Relaxed structures: PdTeSe

Films of PdTeSe with (11-20) faces were cut to different thicknesses. Each has the bulk's composition, and bare surfaces. The in-plane lattice was held at the bulk's, and all atoms relaxed.

PdTeSe (P3m1), relaxed in rev-vdW-DF2 (CP2K):
{"group": "P3m1", "cell": {"a": 3.962, "c": 5.067}, "sites": [["Pd", "1a", 0, 0, 0.0123], ["Se", "1b", "1/3", "2/3", 0.2628], ["Te", "1c", "2/3", "1/3", 0.725]]}

The (11-20) surface of PdTeSe (P3m1), 3.9 Å film, relaxed in rev-vdW-DF2 (CP2K):
6
Lattice="5.0659 0 0 0 6.8628 0 0 0 14.9512" pbc="T T F"
Se 3.547 1.716 6.119
Te 1.688 5.147 7.025
Pd 4.897 0 7.476
Pd 4.897 3.431 7.476
Te 1.688 1.716 7.926
Se 3.547 5.147 8.832

The (11-20) surface of PdTeSe (P3m1), 5.9 Å film, relaxed in rev-vdW-DF2 (CP2K):
9
Lattice="5.0659 0 0 0 6.8628 0 0 0 16.9024" pbc="T T F"
Te 1.398 5.585 6.545
Se 3.743 1.277 6.633
Pd 4.985 3.418 6.675
Pd 5.034 0.011 8.451
Te 1.592 2.173 8.451
Se 3.517 4.707 8.451
Pd 4.985 3.418 10.227
Se 3.743 1.277 10.27
Te 1.398 5.585 10.357

The (11-20) surface of PdTeSe (P3m1), 7.8 Å film, relaxed in r2SCAN (VASP):
12
Lattice="5.0778 0 0 0 6.7922 0 0 0 18.8537" pbc="T T F"
Te 0.873 5.792 6.246
Se 4.19 0.972 6.339
Pd 4.983 3.367 6.704
Pd 0.002 0.015 8.533
Te 1.507 2.244 8.496
Se 3.678 4.591 8.556
Se 3.678 1.195 10.298
Pd 0.002 3.411 10.32
Te 1.507 5.64 10.357
Pd 4.983 6.763 12.149
Se 4.19 4.368 12.514
Te 0.873 2.396 12.608

The (11-20) surface of PdTeSe (P3m1), 7.8 Å film, relaxed in rev-vdW-DF2 (CP2K):
12
Lattice="5.0659 0 0 0 6.8628 0 0 0 18.8537" pbc="T T F"
Te 0.964 5.834 6.254
Se 4.095 1.012 6.37
Pd 4.953 3.393 6.626
Pd 5.053 0.015 8.532
Te 1.529 2.259 8.467
Se 3.671 4.645 8.52
Se 3.671 1.213 10.334
Pd 5.053 3.446 10.322
Te 1.529 5.69 10.387
Pd 4.953 6.824 12.227
Se 4.095 4.443 12.483
Te 0.964 2.403 12.6

The (11-20) surface of PdTeSe (P3m1), 9.8 Å film, relaxed in rev-vdW-DF2 (CP2K):
15
Lattice="5.0659 0 0 0 6.8628 0 0 0 20.8049" pbc="T T F"
Se 3.651 1.338 6.638
Te 1.469 5.525 6.573
Pd 5.008 3.404 6.804
Se 3.504 4.792 8.313
Pd 5.017 0.013 8.372
Te 1.603 2.124 8.405
Se 3.852 1.176 10.402
Pd 5.015 3.39 10.402
Te 1.287 5.652 10.402
Pd 5.017 0.013 12.433
Te 1.603 2.124 12.4
Se 3.504 4.792 12.492
Pd 5.008 3.404 14.001
Se 3.651 1.338 14.166
Te 1.469 5.525 14.231
